Relaxed structures: HfZr2N3

Films of HfZr2N3 with (001) faces were cut to different thicknesses. Each has the bulk's composition, and bare surfaces. Indices refer to the conventional cell of the ordered crystal (Immm). On the cubic axes of the simpler crystal in which Zr and Hf aren't told apart, (001) is of the type {110}. The in-plane lattice was held at the bulk's, and all atoms relaxed.

The (001) surface of HfZr2N3 (Immm), 4.8 Å film, relaxed in PBEsol (VASP):
6
Lattice="4.5304 0 0 0 3.2045 0 0 0 16.2376" pbc="T T F"
N 0 0 6.604
Zr 2.265 0 6.626
Hf 0 1.602 8.119
N 2.265 1.602 8.119
N 0 0 9.634
Zr 2.265 0 9.612

The (001) surface of HfZr2N3 (Immm), 9.6 Å film, relaxed in PBEsol (VASP):
12
Lattice="4.5304 0 0 0 3.2045 0 0 0 21.0512" pbc="T T F"
N 0 0 6.617
Zr 2.265 0 6.644
Hf 0 1.602 8.043
N 2.265 1.602 8.091
N 0 0 9.7
Zr 2.265 0 9.7
Zr 0 1.602 11.351
N 2.265 1.602 11.351
N 0 0 12.96
Hf 2.265 0 13.009
Zr 0 1.602 14.408
N 2.265 1.602 14.434

The (001) surface of HfZr2N3 (Immm), 14.4 Å film, relaxed in PBEsol (VASP):
18
Lattice="4.5304 0 0 0 3.2045 0 0 0 25.8648" pbc="T T F"
N 0 0 6.628
Zr 2.265 0 6.64
Hf 0 1.602 8.045
N 2.265 1.602 8.08
N 0 0 9.699
Zr 2.265 0 9.714
Zr 0 1.602 11.35
N 2.265 1.602 11.367
N 0 0 12.932
Hf 2.265 0 12.932
Zr 0 1.602 14.515
N 2.265 1.602 14.498
N 0 0 16.166
Zr 2.265 0 16.151
Hf 0 1.602 17.82
N 2.265 1.602 17.785
N 0 0 19.237
Zr 2.265 0 19.225

The (001) surface of HfZr2N3 (Immm), 19.3 Å film, relaxed in PBEsol (VASP):
24
Lattice="4.5304 0 0 0 3.2045 0 0 0 30.6784" pbc="T T F"
N 0 0 6.635
Zr 2.265 0 6.637
Hf 0 1.602 8.048
N 2.265 1.602 8.076
N 0 0 9.699
Zr 2.265 0 9.715
Zr 0 1.602 11.341
N 2.265 1.602 11.372
N 0 0 12.925
Hf 2.265 0 12.937
Zr 0 1.602 14.53
N 2.265 1.602 14.49
Zr 2.265 0 16.148
N 0 0 16.189
Hf 0 1.602 17.742
N 2.265 1.602 17.754
N 0 0 19.306
Zr 2.265 0 19.338
Zr 0 1.602 20.963
N 2.265 1.602 20.98
N 0 0 22.602
Hf 2.265 0 22.63
Zr 0 1.602 24.042
N 2.265 1.602 24.044
